Relaxed structures: CuCNS

In CuCNS, one Cu atom in 8 was replaced by Fe or Te. All runs used one cell of 32 atoms, in which the atoms and the lattice relaxed.

CuCNS (P63mc), relaxed in PBEsol (VASP):
{"group": "P6_3mc", "cell": {"a": 3.762, "c": 10.864}, "sites": [["C", "2b", "1/3", "2/3", 0.7199], ["Cu", "2b", "1/3", "2/3", 0.9997], ["N", "2b", "1/3", "2/3", 0.8281], ["S", "2b", "1/3", "2/3", 0.5672]]}

CuCNS (P63mc), relaxed in TM (VASP):
{"group": "P6_3mc", "cell": {"a": 3.745, "c": 11.015}, "sites": [["C", "2b", "1/3", "2/3", 0.2204], ["Cu", "2b", "1/3", "2/3", 0.4981], ["N", "2b", "1/3", "2/3", 0.3269], ["S", "2b", "1/3", "2/3", 0.0695]]}

Fe substituting for Cu in CuCNS (P63mc), 1 in 8, spin-polarized, relaxed in PBEsol (VASP):
{"group": "P3m1", "cell": {"a": 7.519, "c": 10.849}, "sites": [["C", "1a", 0, 0, 0.274], ["C", "1c", "2/3", "1/3", 0.7813], ["C", "3d", 0.1677, 0.3353, 0.7804], ["C", "3d", 0.5003, 0.0006, 0.2815], ["Cu", "1c", "2/3", "1/3", 0.5011], ["Cu", "3d", 0.0007, 0.5004, 0.0014], ["Cu", "3d", 0.1645, 0.3291, 0.5002], ["Fe", "1a", 0, 0, 0.9931], ["N", "1a", 0, 0, 0.165], ["N", "1c", "2/3", "1/3", 0.673], ["N", "3d", 0.1663, 0.3327, 0.6721], ["N", "3d", 0.5003, 0.0007, 0.1732], ["S", "1a", 0, 0, 0.4272], ["S", "1c", "2/3", "1/3", 0.9342], ["S", "3d", 0.0003, 0.5002, 0.4342], ["S", "3d", 0.1669, 0.3337, 0.9343]]}

Fe substituting for Cu in CuCNS (P63mc), 1 in 8, spin-polarized, relaxed in r2SCAN (VASP):
{"group": "P3m1", "cell": {"a": 7.582, "c": 10.914}, "sites": [["C", "1a", 0, 0, 0.2772], ["C", "1c", "2/3", "1/3", 0.7807], ["C", "3d", 0.1686, 0.3372, 0.78], ["C", "3d", 0.5005, 0.0009, 0.2809], ["Cu", "1c", "2/3", "1/3", 0.5011], ["Cu", "3d", 0.1651, 0.3302, 0.5002], ["Cu", "3d", 0.5001, 0.0002, 0.0014], ["Fe", "1a", 0, 0, 0.9949], ["N", "1a", 0, 0, 0.1696], ["N", "1c", "2/3", "1/3", 0.6736], ["N", "3d", 0.1675, 0.335, 0.6728], ["N", "3d", 0.5007, 0.0014, 0.1738], ["S", "1a", 0, 0, 0.4291], ["S", "1c", "2/3", "1/3", 0.9324], ["S", "3d", 0.0002, 0.5001, 0.4325], ["S", "3d", 0.1683, 0.3366, 0.9324]]}

Te substituting for Cu in CuCNS (P63mc), 1 in 8, spin-polarized, relaxed in PBEsol (VASP):
32
Lattice="7.4929 -0.056 0.0523 -3.795 6.7808 -0.232 0.0754 -0.3426 11.0005" pbc="T T T"
Cu 3.623 1.999 -0.031
Te 0.644 2.06 0.857
N -1.9 5.374 1.521
N 1.817 5.502 1.588
N 3.846 2.096 1.836
N -0.085 2.939 2.662
C -1.961 5.499 2.687
C 1.863 5.55 2.762
C 3.835 2.091 3.011
C -0.085 2.628 3.811
S -2.071 5.636 4.344
S 1.932 5.578 4.429
S 3.763 2.138 4.673
Cu 3.691 4.352 5.332
Cu -0.093 5.424 5.272
S -0.043 2.173 5.357
Cu 1.965 0.965 5.469
Cu 5.46 0.894 5.597
N -0.114 4.997 7.064
N 3.702 4.189 7.203
N 1.976 0.839 7.339
N 5.461 0.771 7.464
C -0.046 4.621 8.174
C 3.723 3.999 8.366
C 2.021 0.626 8.493
C 5.518 0.629 8.632
S 0.098 3.907 9.667
S 3.729 3.848 10.022
S 2.099 0.25 10.105
S 5.622 0.48 10.267
Cu -1.739 4.793 10.671
Cu 1.789 5.052 10.715
